Relaxed structures from a DFT study of Ni on Zr's site in ZrO2 (Pca21)

They can include metastable forms and reference structures, such as a clean host or a free molecule. Learned potentials proposed many of the starting structures, and made any amorphous part.

A periodic cell (NiO128Zr63, charge -1, atomic moments summing to 1 μB), relaxed in r2SCAN:
192
Lattice="0 10.1442 10.1948 0 10.1442 -10.1948 -10.5722 10.1442 0" pbc="T T T"
O -1.175 10.46 -9.03
O -3.869 15.023 -8.929
O -6.511 15.417 -8.92
O -1.968 13.088 -8.289
O -7.263 18.142 -8.349
Zr -0.164 9.038 -7.741
Zr -2.794 11.34 -7.684
Zr -5.457 14.038 -7.655
Zr -8.101 16.418 -7.646
O -1.407 10.348 -6.421
O -4.08 15.028 -6.376
O -6.728 15.396 -6.369
O -9.333 20.084 -6.417
O -0.702 7.966 -5.851
O -3.346 12.324 -5.816
O -5.996 13.026 -5.813
O -0.697 13.056 -5.759
O -8.637 17.391 -5.805
O -3.369 17.41 -5.846
O -6.001 18.095 -5.836
O -8.601 22.453 -5.764
Zr -2.459 8.965 -5.136
Zr -5.123 11.323 -5.111
Zr -7.781 14.024 -5.088
Zr -2.489 14.029 -5.099
Zr -10.429 16.411 -5.095
Zr -5.13 16.396 -5.107
Zr -7.77 19.103 -5.124
Zr -10.395 21.475 -5.134
O -1.22 10.332 -3.856
O -1.201 5.233 -3.796
O -3.858 9.946 -3.839
O -6.509 10.321 -3.828
O -9.15 15.013 -3.805
O -3.866 15.026 -3.823
O -6.506 15.392 -3.822
O -1.213 15.387 -3.814
O -9.156 20.092 -3.848
O -3.866 20.083 -3.836
O -6.512 20.472 -3.832
O -9.14 25.17 -3.809
O -1.931 7.935 -3.306
O -4.591 12.321 -3.274
O -1.954 13.027 -3.257
O -9.868 17.4 -3.271
O -4.59 17.399 -3.284
O -7.233 18.088 -3.289
O -1.925 18.053 -3.345
O -9.882 22.459 -3.266
O -7.229 23.173 -3.266
O -7.248 13.016 -3.239
Zr -5.443 8.953 -2.57
Zr -0.171 8.959 -2.58
Zr -2.811 11.32 -2.571
Zr -5.472 14.016 -2.555
Zr -0.167 14.023 -2.556
Zr -8.095 16.389 -2.558
Zr -2.804 16.402 -2.562
Zr -5.462 19.099 -2.568
Zr -8.101 21.468 -2.573
Zr -0.147 3.818 -2.503
Zr -2.786 6.23 -2.547
Zr -8.142 11.277 -2.519
O -1.545 20.328 -1.406
O -1.421 5.177 -1.252
O -4.057 9.942 -1.285
O -6.669 10.348 -1.28
O -1.429 10.32 -1.297
O -9.35 15.009 -1.259
O -4.088 15.016 -1.269
O -6.725 15.391 -1.271
O -1.439 15.392 -1.27
O -9.369 20.091 -1.292
O -4.133 20.11 -1.282
O -6.742 20.468 -1.282
O -9.363 25.154 -1.268
O -0.725 7.926 -0.756
O -3.362 17.416 -0.752
O -3.346 7.247 -0.734
O -5.999 7.952 -0.743
O -3.366 12.333 -0.736
O -6.041 13.009 -0.719
O -0.721 13.02 -0.724
O -8.648 17.397 -0.734
O -6.012 18.086 -0.74
O -0.708 18.069 -0.731
O -8.641 22.474 -0.732
O -3.356 22.457 -0.722
O -6.003 23.171 -0.731
O -8.603 27.491 -0.688
O -0.653 2.791 -0.591
O -8.718 12.261 -0.614
Zr -2.453 3.822 0.028
Zr -5.125 6.244 -0.023
Zr -7.788 8.982 -0.048
Zr -2.485 8.954 -0.022
Zr -5.124 11.316 -0.02
Zr -7.787 14.015 0.007
Zr -2.49 14.033 -0.008
Zr -10.415 16.386 -0.008
Zr -5.126 16.398 -0.017
Zr -7.776 19.095 -0.018
Zr -2.478 19.133 -0.044
Zr -10.412 21.471 -0.024
Zr -5.142 21.474 -0.013
Zr -7.776 24.182 -0.009
Zr -10.404 26.547 -0.006
Ni -10.269 11.499 0.27
O -9.206 10.088 1.181
O -1.225 10.331 1.247
O -1.224 5.288 1.287
O -3.87 9.959 1.26
O -6.517 10.338 1.265
O -9.152 15.03 1.287
O -3.853 15.045 1.277
O -6.506 15.404 1.269
O -1.219 15.423 1.287
O -9.15 20.105 1.252
O -3.853 20.112 1.259
O -6.506 20.469 1.266
O -9.149 25.176 1.292
O -4.594 7.264 1.804
O -1.947 7.959 1.809
O -4.584 12.342 1.813
O -7.22 13.049 1.843
O -1.94 13.033 1.82
O -9.86 17.413 1.802
O -4.57 17.414 1.81
O -7.22 18.097 1.818
O -1.931 18.167 1.824
O -9.871 22.481 1.811
O -4.583 22.483 1.82
O -7.221 23.17 1.811
O -9.86 27.595 1.807
O -9.861 12.362 2.026
Zr -2.817 6.252 2.532
Zr -5.46 8.962 2.531
Zr -0.168 8.961 2.517
Zr -8.082 11.348 2.537
Zr -2.813 11.331 2.53
Zr -5.439 14.046 2.544
Zr -0.164 14.038 2.546
Zr -8.092 16.404 2.547
Zr -2.793 16.429 2.537
Zr -5.438 19.11 2.531
Zr -8.094 21.472 2.525
Zr -0.175 3.925 2.577
O -1.442 5.278 3.842
O -4.072 9.964 3.806
O -6.702 10.339 3.819
O -1.424 10.331 3.789
O -9.356 15.043 3.846
O -4.061 15.043 3.822
O -6.707 15.413 3.823
O -1.436 15.411 3.836
O -9.352 20.101 3.788
O -4.056 20.104 3.806
O -6.706 20.482 3.811
O -9.374 25.184 3.834
O -0.703 7.955 4.337
O -8.64 22.485 4.345
O -3.346 12.334 4.367
O -5.982 13.038 4.372
O -0.709 13.029 4.367
O -8.637 17.414 4.368
O -3.351 17.417 4.357
O -5.982 18.103 4.361
Zr -2.477 8.954 5.072
Zr -5.124 11.328 5.084
Zr -7.76 14.04 5.101
Zr -2.47 14.029 5.102
Zr -10.416 16.42 5.12
Zr -5.118 16.404 5.092
Zr -7.761 19.111 5.079
Zr -10.411 21.458 5.06
O -1.218 10.333 6.318
O -9.152 20.12 6.314
O -3.847 15.029 6.37
O -6.492 15.398 6.37
O -4.593 12.331 6.906
O -1.93 13.016 6.946
O -9.86 17.405 6.933
O -4.564 17.393 6.922
O -7.212 18.088 6.901
O -9.864 22.456 6.91
Zr -2.806 11.301 7.632
Zr -5.441 14.027 7.638
Zr -8.094 16.405 7.649
Zr -0.164 8.999 7.664
O -9.225 19.941 8.821
O -4.067 15.019 8.914
O -6.709 15.392 8.917

A periodic cell (NiO128Zr63, charge +1, atomic moments summing to 0.8 μB), relaxed in r2SCAN:
192
Lattice="0 10.1442 10.1948 0 10.1442 -10.1948 -10.5722 10.1442 0" pbc="T T T"
O -1.032 10.366 -9.069
O -3.862 15.034 -8.908
O -6.502 15.404 -8.906
O -7.239 18.125 -8.376
O -1.936 13.06 -8.326
Zr -0.144 8.982 -7.694
Zr -2.781 11.351 -7.655
Zr -5.456 14.028 -7.632
Zr -8.089 16.395 -7.646
O -1.408 10.332 -6.426
O -4.076 15.028 -6.363
O -6.724 15.391 -6.358
O -9.324 20.095 -6.398
O -0.703 7.963 -5.842
O -3.355 12.326 -5.832
O -6 13.02 -5.807
O -0.709 13.017 -5.815
O -8.64 17.4 -5.826
O -3.365 17.408 -5.837
O -6 18.087 -5.834
O -8.649 22.497 -5.849
Zr -2.474 8.961 -5.125
Zr -5.127 11.312 -5.098
Zr -7.773 14.016 -5.09
Zr -2.487 14.024 -5.095
Zr -10.416 16.418 -5.111
Zr -5.13 16.393 -5.092
Zr -7.764 19.096 -5.109
Zr -10.402 21.459 -5.118
O -1.222 10.318 -3.851
O -1.204 5.258 -3.81
O -3.863 9.94 -3.826
O -6.511 10.334 -3.808
O -9.157 15.018 -3.814
O -3.861 15.02 -3.814
O -6.508 15.381 -3.814
O -1.213 15.375 -3.816
O -9.151 20.087 -3.835
O -3.863 20.077 -3.828
O -6.506 20.463 -3.816
O -9.142 25.162 -3.812
O -1.936 7.927 -3.298
O -4.585 12.323 -3.273
O -1.941 13.007 -3.275
O -9.861 17.389 -3.272
O -4.585 17.394 -3.274
O -7.228 18.076 -3.284
O -1.918 18.055 -3.339
O -9.868 22.459 -3.287
O -7.223 23.159 -3.28
O -7.253 13.017 -3.227
Zr -0.127 3.88 -2.618
Zr -5.448 8.949 -2.563
Zr -0.172 8.945 -2.571
Zr -2.81 11.315 -2.557
Zr -0.163 14.011 -2.552
Zr -8.086 16.393 -2.551
Zr -2.8 16.396 -2.557
Zr -8.094 21.459 -2.557
Zr -2.787 6.23 -2.525
Zr -8.129 11.317 -2.501
Zr -5.458 14.017 -2.546
Zr -5.454 19.097 -2.549
O -1.603 20.297 -1.417
O -4.079 9.94 -1.27
O -6.738 10.294 -1.269
O -1.432 10.298 -1.288
O -4.083 15.009 -1.26
O -6.716 15.392 -1.263
O -1.438 15.376 -1.269
O -9.372 20.075 -1.271
O -4.147 20.125 -1.266
O -6.749 20.46 -1.262
O -9.358 25.169 -1.268
O -1.408 5.057 -1.246
O -9.366 14.939 -1.245
O -0.735 7.877 -0.772
O -3.366 17.414 -0.753
O -8.65 27.582 -0.764
O -3.335 7.224 -0.714
O -5.99 7.945 -0.722
O -3.364 12.326 -0.73
O -6.05 12.987 -0.727
O -0.717 13.006 -0.727
O -8.642 17.365 -0.724
O -0.73 18.041 -0.746
O -6.015 18.079 -0.733
O -8.637 22.474 -0.733
O -3.26 22.469 -0.722
O -5.975 23.163 -0.73
O -0.527 2.493 -0.613
O -8.637 12.239 -0.531
Zr -5.133 6.247 -0.008
Zr -7.755 8.939 -0.008
Zr -2.481 8.945 -0.011
Zr -5.119 11.314 -0.001
Zr -2.486 14.023 0
Zr -7.752 14.052 0.037
Zr -10.403 16.372 0.004
Zr -5.117 16.399 -0.011
Zr -7.771 19.081 -0.001
Zr -2.476 19.111 -0.03
Zr -10.406 21.464 -0.01
Zr -5.13 21.466 0.006
Zr -7.767 24.169 -0.005
Zr -10.413 26.532 -0.014
Zr -2.534 3.871 0.078
Ni -10.088 11.296 0.264
O -1.208 5.251 1.29
O -9.11 10.049 1.25
O -3.847 9.953 1.273
O -6.48 10.335 1.29
O -1.209 10.316 1.256
O -9.145 15.018 1.305
O -3.846 15.042 1.288
O -6.498 15.399 1.278
O -1.209 15.416 1.286
O -9.131 20.1 1.283
O -3.8 20.135 1.277
O -6.475 20.459 1.278
O -9.137 25.172 1.283
O -4.582 7.261 1.817
O -1.927 7.948 1.81
O -9.879 12.304 1.843
O -4.571 12.342 1.813
O -1.927 13.027 1.828
O -9.854 17.407 1.798
O -4.555 17.421 1.806
O -7.21 18.093 1.833
O -1.916 18.151 1.837
O -9.859 22.473 1.823
O -4.552 22.508 1.803
O -7.208 23.155 1.816
O -9.833 27.584 1.785
O -7.211 13.057 1.862
Zr -5.431 8.957 2.549
Zr -0.152 8.959 2.537
Zr -2.797 11.326 2.538
Zr -0.155 14.028 2.547
Zr -2.788 16.421 2.543
Zr -8.083 21.467 2.547
Zr -0.162 3.902 2.58
Zr -2.802 6.27 2.561
Zr -8.024 11.359 2.575
Zr -5.422 14.043 2.559
Zr -8.09 16.409 2.565
Zr -5.429 19.099 2.553
O -1.431 5.25 3.834
O -4.062 9.964 3.818
O -6.694 10.333 3.839
O -1.413 10.332 3.8
O -9.36 15.043 3.847
O -4.055 15.037 3.838
O -6.699 15.409 3.832
O -1.427 15.403 3.834
O -9.347 20.091 3.846
O -4.057 20.104 3.819
O -6.704 20.471 3.829
O -9.358 25.179 3.829
O -0.713 7.941 4.332
O -3.343 12.335 4.375
O -5.993 13.019 4.371
O -0.698 13.028 4.385
O -8.634 17.411 4.379
O -3.353 17.413 4.362
O -5.984 18.102 4.381
O -8.632 22.474 4.36
Zr -2.469 8.958 5.078
Zr -5.119 11.324 5.101
Zr -7.759 14.045 5.098
Zr -2.475 14.028 5.101
Zr -10.418 16.416 5.123
Zr -5.113 16.404 5.108
Zr -7.762 19.108 5.109
Zr -10.406 21.464 5.088
O -1.209 10.324 6.33
O -3.84 15.023 6.391
O -6.496 15.393 6.375
O -9.138 20.083 6.437
O -4.579 12.334 6.916
O -1.892 13.011 6.946
O -9.863 17.404 6.924
O -4.557 17.384 6.943
O -7.199 18.08 6.911
O -9.837 22.481 6.899
Zr -2.804 11.301 7.618
Zr -5.446 14.026 7.641
Zr -8.1 16.396 7.632
Zr -0.195 8.982 7.682
O -4.08 15.014 8.941
O -6.722 15.397 8.929
O -9.485 20.206 9.015

A periodic cell (NiO64Zr31, charge +2), relaxed in r2SCAN:
96
Lattice="10.5722 0 0 5.2861 -10.1442 0 5.2861 0 -10.1948" pbc="T T T"
Zr 13.364 -6.266 -10.173
Zr 10.742 -3.916 -10.178
Zr 8.144 -1.22 -10.192
Zr 13.409 -1.174 -10.154
Zr 18.489 -6.253 -10.105
Ni 11.107 -9.156 -9.915
O 20.199 -10.051 -9.049
O 14.748 -9.964 -8.898
O 11.981 -5.276 -8.896
O 17.247 -5.195 -8.902
O 9.333 -4.88 -8.912
O 14.619 -4.872 -8.919
O 6.862 -0.151 -8.869
O 12.113 -0.107 -8.89
O 16.628 -7.847 -8.47
O 11.253 -8.021 -8.382
O 8.676 -7.271 -8.45
O 13.937 -7.238 -8.36
O 11.288 -2.86 -8.404
O 6.013 -2.847 -8.403
O 8.658 -2.168 -8.365
O 13.932 -2.163 -8.378
Zr 10.406 -6.263 -7.652
Zr 13.042 -3.867 -7.65
Zr 13.126 -8.916 -7.597
Zr 18.362 -8.891 -7.607
Zr 15.689 -6.223 -7.634
Zr 7.787 -3.855 -7.632
Zr 5.179 -1.184 -7.631
Zr 10.452 -1.181 -7.609
O 9.142 -9.953 -6.415
O 6.502 -5.229 -6.363
O 11.779 -5.243 -6.36
O 9.149 -4.882 -6.363
O 14.424 -4.855 -6.364
O 6.523 -0.17 -6.367
O 14.444 -9.948 -6.339
O 11.784 -0.149 -6.327
O 7.18 -7.905 -5.867
O 9.806 -7.274 -5.867
O 12.483 -2.847 -5.853
O 12.47 -7.912 -5.844
O 15.127 -7.259 -5.845
O 7.208 -2.851 -5.838
O 4.562 -2.16 -5.811
O 9.852 -2.188 -5.817
Zr 10.693 -8.965 -5.142
Zr 16.004 -8.935 -5.072
Zr 8.083 -6.233 -5.092
Zr 13.359 -6.218 -5.113
Zr 10.737 -3.878 -5.092
Zr 5.445 -3.844 -5.11
Zr 8.092 -1.172 -5.088
Zr 13.368 -1.17 -5.092
O 14.627 -9.957 -3.794
O 9.334 -9.937 -3.827
O 6.696 -5.231 -3.818
O 12.009 -5.236 -3.793
O 9.349 -4.871 -3.808
O 14.643 -4.844 -3.817
O 6.671 -0.167 -3.845
O 12.002 -0.168 -3.748
O 6.021 -7.918 -3.3
O 11.247 -7.903 -3.35
O 13.968 -7.259 -3.324
O 6.011 -2.864 -3.279
O 11.308 -2.857 -3.272
O 3.348 -2.2 -3.283
O 8.646 -2.163 -3.251
O 8.594 -7.247 -3.245
Zr 12.957 -8.881 -2.655
Zr 5.159 -6.207 -2.676
Zr 5.114 -1.178 -2.573
Zr 10.448 -1.173 -2.562
Zr 7.739 -8.94 -2.478
Zr 10.374 -6.236 -2.534
Zr 13.06 -3.896 -2.514
Zr 7.767 -3.846 -2.526
O 9.156 -9.997 -1.263
O 14.421 -9.637 -1.254
O 6.459 -5.33 -1.257
O 3.838 -5.209 -1.251
O 9.106 -4.884 -1.254
O 6.549 -0.195 -1.277
O 11.708 -5.209 -1.243
O 1.162 -0.186 -1.149
O 12.448 -7.864 -0.85
O 15.1 -8.415 -0.78
O 9.781 -7.313 -0.756
O 4.547 -2.298 -0.798
O 9.83 -2.123 -0.782
O 1.933 -2.89 -0.724
O 7.23 -2.898 -0.689
O 7.144 -8.051 -0.567
Zr 10.76 -8.963 -0.01
Zr 10.68 -3.83 -0.007

A periodic cell (NiO64Zr31, charge -4), relaxed in r2SCAN:
96
Lattice="10.5722 0 0 5.2861 -10.1442 0 5.2861 0 -10.1948" pbc="T T T"
Zr 10.682 -3.849 -10.191
Ni 11.983 -8.941 -10.149
Zr 13.316 -6.33 -10.139
O 14.641 -9.983 -8.976
O 11.927 -0.227 -8.983
O 19.789 -10.005 -8.921
O 11.933 -5.342 -8.866
O 17.253 -5.268 -8.898
O 9.313 -4.854 -8.905
O 14.613 -4.883 -8.907
O 6.661 -0.215 -8.918
O 16.544 -7.98 -8.369
O 5.984 -2.876 -8.369
O 8.634 -2.195 -8.378
O 13.921 -2.245 -8.358
O 8.606 -7.215 -8.287
O 13.894 -7.199 -8.257
O 11.275 -2.924 -8.344
Zr 12.984 -8.955 -7.691
Zr 18.366 -9.001 -7.746
Zr 15.701 -6.254 -7.651
Zr 7.745 -3.885 -7.661
Zr 10.395 -1.189 -7.707
Zr 5.086 -1.112 -7.733
Zr 10.365 -6.273 -7.563
Zr 13.048 -3.926 -7.644
O 11.137 -8.115 -7.525
O 14.468 -9.971 -6.455
O 11.843 -0.223 -6.464
O 9.18 -9.941 -6.402
O 9.142 -4.877 -6.359
O 6.558 -0.275 -6.384
O 6.492 -5.263 -6.345
O 11.81 -5.287 -6.314
O 14.448 -4.871 -6.348
O 7.268 -7.981 -5.862
O 15.195 -7.24 -5.829
O 7.246 -2.915 -5.805
O 12.523 -2.906 -5.809
O 4.6 -2.19 -5.821
O 9.891 -2.192 -5.842
O 9.877 -7.124 -5.609
O 12.685 -8.057 -5.523
Zr 16.039 -8.985 -5.215
Zr 10.798 -8.896 -5.216
Zr 13.414 -1.187 -5.155
Zr 8.058 -6.266 -5.063
Zr 5.451 -3.894 -5.057
Zr 10.741 -3.887 -5.07
Zr 8.102 -1.181 -5.144
Zr 13.448 -6.253 -5.02
O 9.356 -9.939 -3.904
O 14.644 -9.944 -3.913
O 6.7 -0.198 -3.857
O 11.974 -0.2 -3.946
O 12.018 -5.261 -3.785
O 6.768 -5.219 -3.775
O 9.376 -4.873 -3.792
O 14.684 -4.908 -3.78
O 5.984 -7.971 -3.451
O 8.636 -7.262 -3.281
O 5.99 -2.854 -3.263
O 11.273 -2.882 -3.263
O 3.343 -2.179 -3.296
O 8.635 -2.21 -3.331
O 11.243 -7.977 -3.219
O 13.95 -7.234 -3.167
Zr 7.725 -8.997 -2.65
Zr 13.052 -8.968 -2.597
Zr 5.121 -1.133 -2.611
Zr 10.388 -1.131 -2.555
Zr 10.377 -6.277 -2.543
Zr 7.773 -3.863 -2.509
Zr 13.06 -3.882 -2.525
Zr 5.204 -6.43 -2.337
O 14.304 -10.102 -1.441
O 9.183 -9.893 -1.352
O 1.342 -0.33 -1.436
O 11.775 -5.284 -1.26
O 9.117 -4.909 -1.251
O 6.466 -0.182 -1.314
O 7.086 -7.631 -1.176
O 6.466 -5.134 -1.225
O 3.844 -4.828 -1.249
O 12.498 -7.986 -0.702
O 9.825 -7.258 -0.666
O 1.934 -2.917 -0.692
O 7.202 -2.845 -0.693
O 9.86 -2.226 -0.748
O 4.56 -2.147 -0.749
O 4.542 -7.176 -0.638
Zr 2.779 -1.107 -0.053
Zr 10.723 -8.977 -0.047
Zr 13.43 -6.289 -0.004
Zr 10.732 -3.898 -0.003
Zr 8.119 -1.128 -0.035

A periodic cell (NiO128Zr63, charge -3, atomic moments summing to 1 μB), relaxed in r2SCAN:
192
Lattice="0 10.1442 10.1948 0 10.1442 -10.1948 -10.5722 10.1442 0" pbc="T T T"
O -1.337 10.296 -8.894
O -3.877 15.034 -8.919
O -6.503 15.399 -8.925
O -9.08 20.005 -8.823
O -7.182 18.062 -8.355
O -1.963 13.072 -8.319
Zr -0.155 9.053 -7.727
Zr -2.772 11.302 -7.706
Zr -5.445 14.03 -7.662
Zr -8.102 16.407 -7.648
O -1.4 10.366 -6.362
O -4.074 15.033 -6.373
O -6.724 15.391 -6.367
O -9.35 20.078 -6.326
O -0.709 7.967 -5.829
O -3.333 12.33 -5.806
O -5.984 13.022 -5.833
O -8.624 17.4 -5.809
O -3.353 17.413 -5.832
O -5.991 18.103 -5.814
O -0.693 13.097 -5.698
O -8.55 22.418 -5.638
Zr -2.453 8.97 -5.123
Zr -5.108 11.329 -5.118
Zr -7.782 14.018 -5.087
Zr -2.491 14.035 -5.092
Zr -10.414 16.42 -5.104
Zr -5.127 16.401 -5.108
Zr -7.774 19.119 -5.111
Zr -10.387 21.499 -5.119
O -1.209 5.253 -3.826
O -3.851 9.959 -3.835
O -6.495 10.32 -3.845
O -1.211 10.35 -3.827
O -3.857 15.047 -3.817
O -9.111 15.085 -3.829
O -6.49 15.412 -3.821
O -1.215 15.423 -3.809
O -9.15 20.102 -3.805
O -3.862 20.104 -3.835
O -6.506 20.492 -3.827
O -9.146 25.184 -3.804
O -1.932 7.967 -3.279
O -4.572 12.334 -3.282
O -7.188 13.019 -3.297
O -9.869 17.428 -3.272
O -4.582 17.418 -3.279
O -7.227 18.115 -3.271
O -1.932 18.099 -3.306
O -1.959 13.055 -3.231
O -9.887 22.47 -3.217
O -7.226 23.205 -3.229
Zr -2.801 6.262 -2.565
Zr -5.45 8.973 -2.561
Zr -0.16 8.978 -2.562
Zr -2.804 11.33 -2.567
Zr -5.451 14.033 -2.561
Zr -0.17 14.046 -2.551
Zr -8.087 16.41 -2.555
Zr -5.453 19.115 -2.563
Zr -8.099 21.489 -2.566
Zr -0.17 3.851 -2.522
Zr -8.139 11.335 -2.528
Zr -2.803 16.425 -2.546
O -1.431 5.323 -1.276
O -4.054 9.958 -1.285
O -1.426 10.343 -1.281
O -6.668 10.371 -1.285
O -4.073 15.031 -1.274
O -9.362 15.066 -1.284
O -6.718 15.404 -1.278
O -1.435 15.406 -1.27
O -9.357 20.109 -1.277
O -4.106 20.115 -1.287
O -6.728 20.48 -1.283
O -9.364 25.168 -1.265
O -0.755 2.96 -0.764
Ni -10.414 11.386 -0.822
O -8.64 12.392 -0.818
O -3.354 7.277 -0.736
O -5.991 7.959 -0.746
O -0.701 7.978 -0.717
O -3.347 12.332 -0.729
O -5.976 13.044 -0.721
O -0.708 13.036 -0.716
O -8.645 17.417 -0.723
O -3.365 17.409 -0.728
O -6.003 18.1 -0.731
O -0.709 18.081 -0.74
O -8.63 22.475 -0.712
O -3.369 22.474 -0.733
O -5.993 23.183 -0.728
O -8.607 27.499 -0.677
Zr -2.438 3.867 -0.008
Zr -5.126 6.264 -0.008
Zr -7.788 8.999 0.001
Zr -2.479 8.965 -0.014
Zr -5.127 11.329 -0.02
Zr -7.793 14.011 -0.018
Zr -2.487 14.037 -0.016
Zr -10.427 16.396 -0.013
Zr -5.124 16.402 -0.012
Zr -7.774 19.106 -0.017
Zr -2.464 19.14 0.007
Zr -10.413 21.478 -0.02
Zr -5.135 21.476 -0.016
Zr -7.765 24.189 -0.014
Zr -10.406 26.564 0.014
O -1.235 5.286 1.268
O -3.854 9.963 1.266
O -6.483 10.318 1.258
O -1.217 10.336 1.262
O -9.167 15.007 1.277
O -3.866 15.026 1.269
O -6.511 15.414 1.277
O -1.219 15.384 1.272
O -9.159 20.092 1.26
O -3.922 20.077 1.255
O -6.524 20.474 1.262
O -9.142 25.156 1.286
O -4.562 7.272 1.809
O -1.936 7.959 1.817
O -4.583 12.336 1.826
O -7.226 13.017 1.802
O -1.943 13.022 1.806
O -9.865 17.398 1.826
O -4.59 17.395 1.831
O -1.915 18.049 1.799
O -7.23 18.096 1.819
O -9.871 22.472 1.805
O -4.58 22.469 1.815
O -7.211 23.164 1.797
O -9.873 27.537 1.84
O -9.867 12.306 2.256
Zr -2.805 6.243 2.529
Zr -5.454 8.96 2.536
Zr -0.166 8.957 2.526
Zr -8.144 11.312 2.535
Zr -2.809 11.331 2.533
Zr -5.466 14.032 2.532
Zr -0.161 14.034 2.532
Zr -8.1 16.386 2.537
Zr -2.801 16.402 2.535
Zr -5.455 19.108 2.528
Zr -8.089 21.47 2.51
Zr -0.175 3.866 2.574
O -1.433 5.278 3.837
O -4.069 9.96 3.815
O -6.704 10.327 3.815
O -1.43 10.321 3.795
O -9.341 15.029 3.845
O -4.076 15.026 3.82
O -6.71 15.412 3.82
O -1.431 15.408 3.819
O -9.345 20.097 3.797
O -4.048 20.095 3.804
O -6.706 20.478 3.806
O -9.379 25.173 3.833
O -0.735 13.016 4.317
O -8.626 22.493 4.286
O -0.699 7.957 4.358
O -3.353 12.333 4.363
O -5.982 13.044 4.373
O -8.632 17.412 4.369
O -3.347 17.409 4.37
O -5.992 18.106 4.369
Zr -10.399 21.482 5.049
Zr -2.474 8.961 5.082
Zr -5.13 11.33 5.073
Zr -7.761 14.04 5.114
Zr -2.477 14.037 5.08
Zr -10.406 16.409 5.105
Zr -5.12 16.406 5.083
Zr -7.766 19.118 5.088
O -1.212 10.36 6.336
O -9.164 20.138 6.34
O -3.854 15.036 6.365
O -6.494 15.414 6.372
O -9.793 22.599 6.719
O -4.593 12.343 6.905
O -1.94 13.021 6.887
O -9.858 17.426 6.924
O -4.581 17.413 6.911
O -7.225 18.106 6.913
Zr -2.805 11.326 7.632
Zr -5.438 14.044 7.642
Zr -0.156 9.015 7.664
Zr -8.101 16.423 7.662
O -1.505 10.262 8.858
O -4.064 15.043 8.914
O -6.705 15.408 8.918
O -9.23 19.949 8.891

A periodic cell (NiO64Zr31, charge -3, atomic moments summing to 1 μB), relaxed in r2SCAN:
96
Lattice="10.5722 0 0 5.2861 -10.1442 0 5.2861 0 -10.1948" pbc="T T T"
Zr 13.322 -6.318 -10.19
Zr 16.023 -3.926 -10.19
Ni 11.115 -8.255 -9.787
O 11.931 -0.235 -8.96
O 14.616 -9.969 -8.947
O 19.805 -9.991 -8.919
O 11.978 -5.282 -8.88
O 17.269 -5.288 -8.902
O 9.332 -4.867 -8.917
O 14.635 -4.916 -8.903
O 6.721 -0.154 -8.92
O 16.545 -7.997 -8.357
O 5.997 -2.878 -8.373
O 11.279 -2.914 -8.357
O 13.938 -2.241 -8.367
O 13.874 -7.283 -8.343
O 8.606 -7.227 -8.305
O 8.626 -2.2 -8.341
O 11.18 -8.094 -7.819
Zr 5.123 -1.101 -7.75
Zr 18.364 -9.01 -7.725
Zr 15.693 -6.283 -7.654
Zr 7.751 -3.903 -7.658
Zr 10.395 -1.206 -7.694
Zr 13.039 -9.008 -7.618
Zr 10.387 -6.264 -7.599
Zr 13.061 -3.913 -7.642
O 9.185 -9.951 -6.383
O 14.47 -9.997 -6.399
O 6.485 -5.284 -6.359
O 9.141 -4.902 -6.359
O 14.435 -4.904 -6.357
O 6.54 -0.274 -6.357
O 11.834 -0.229 -6.437
O 11.802 -5.298 -6.326
O 7.251 -7.991 -5.837
O 15.164 -7.28 -5.829
O 7.24 -2.936 -5.796
O 12.522 -2.916 -5.803
O 4.593 -2.207 -5.843
O 9.89 -2.214 -5.833
O 9.886 -7.209 -5.677
O 12.611 -8.057 -5.628
Zr 16.048 -9.003 -5.16
Zr 10.763 -8.963 -5.138
Zr 8.081 -6.295 -5.069
Zr 13.403 -6.276 -5.057
Zr 5.444 -3.898 -5.087
Zr 10.74 -3.9 -5.068
Zr 8.11 -1.219 -5.106
Zr 13.411 -1.202 -5.135
O 9.359 -9.985 -3.85
O 14.648 -9.961 -3.874
O 11.98 -0.206 -3.913
O 6.735 -5.264 -3.795
O 12.007 -5.283 -3.794
O 9.367 -4.906 -3.804
O 14.665 -4.928 -3.805
O 6.712 -0.228 -3.826
O 5.988 -7.97 -3.36
O 8.626 -7.281 -3.252
O 5.985 -2.895 -3.264
O 3.351 -2.216 -3.295
O 8.648 -2.241 -3.318
O 11.251 -8.003 -3.225
O 13.918 -7.26 -3.203
O 11.273 -2.908 -3.245
Zr 7.714 -9.018 -2.567
Zr 13.064 -9.003 -2.561
Zr 5.122 -1.185 -2.561
Zr 5.142 -6.335 -2.479
Zr 10.39 -6.298 -2.538
Zr 7.776 -3.896 -2.533
Zr 13.048 -3.9 -2.527
Zr 10.417 -1.148 -2.509
O 14.313 -10.132 -1.408
O 1.391 -0.397 -1.41
O 9.178 -9.933 -1.29
O 11.788 -5.302 -1.265
O 6.495 -5.239 -1.251
O 3.86 -4.864 -1.271
O 9.129 -4.909 -1.26
O 6.466 -0.197 -1.288
O 7.242 -7.925 -0.89
O 12.524 -8.004 -0.691
O 9.877 -7.253 -0.677
O 4.596 -7.188 -0.676
O 1.959 -2.961 -0.667
O 7.209 -2.883 -0.72
O 4.561 -2.186 -0.724
O 9.876 -2.241 -0.717
Zr 10.72 -8.984 -0.029
Zr 13.427 -6.301 -0.006
Zr 5.432 -3.887 -0.007
Zr 8.115 -1.16 -0.016
Zr 2.751 -1.146 -0.031
